Sr2AsBr (R-3m)

Sr2AsBr was derived from Sr2NBr (R-3m) by replacing N by As.

VASP relaxed the cell in PBEsol, with PBE PAW potentials (As, Br, Sr_sv), a 520 eV cutoff, Gaussian smearing of 0.02 eV. That geometry also served for the hybrid HSE06@PBE (GPAW).

Computing times, on virtual CPUs of a shared Intel Xeon server
Method | k-points | One run
PBEsol (VASP) | 8×8×8 | not given
GLLB-SC (GPAW) | 8×8×8 | 9.5 min on 2 CPUs
HSE06@PBE (GPAW) | 5×5×5 | 7.6 min on 4 CPUs
One run is the wall time to compute the 4-atom cell from scratch, at fixed geometry with those k-points, plus any analysis of its bands, orbitals and charges, which differs between methods.

The formation energy's elemental references include the Br2 molecule. For the thermal conductivity, force constants were fitted to randomly displaced supercells, with k-meshes of their own, for the phonons' Boltzmann equation with three-phonon, four-phonon and isotope scattering. The crystal is perfect, ordered and at its 0 K volume, and conduction by electrons is left out. With PBEsol, half of 51 measured crystals came within a fifth and nine in ten within a factor of 1.7, not counting the softest and most anharmonic, for which no value is given. Heat that tunnels between modes is added, by Wigner's formula. For soft crystals, as here, the conductivity has typically come out a fifth too low. A learned potential lacks long-range dipole forces, and is typically 10 to 25% from DFT.

data_Sr2AsBr
_symmetry_space_group_name_H-M 'R-3m'
_symmetry_Int_Tables_number 166
_cell_length_a 4.502
_cell_length_b 4.502
_cell_length_c 21.913
_cell_angle_alpha 90
_cell_angle_beta 90
_cell_angle_gamma 120
loop_
_atom_site_label
_atom_site_fract_x
_atom_site_fract_y
_atom_site_fract_z
As1 0 0 0.5
Br1 0 0 0
Sr1 0 0 0.2384

At 0 K, PBEsol finds no imaginary vibration at the zone centre.

Property | Method and value
Band gap (eV) | PBEsol gives 1.28, HSE06@PBE gives 2.09
Formation energy (eV/atom) | PBEsol gives −1.643
Volume per atom (Å³) | PBEsol gives 32.06
Mean lattice thermal conductivity at 300 K (W/(m K)) | PBEsol gives 1.61

In PBEsol the valence edge is mainly As p and Sr d. GLLB-SC in the program GPAW disagrees on the band gap, giving 3.05 eV.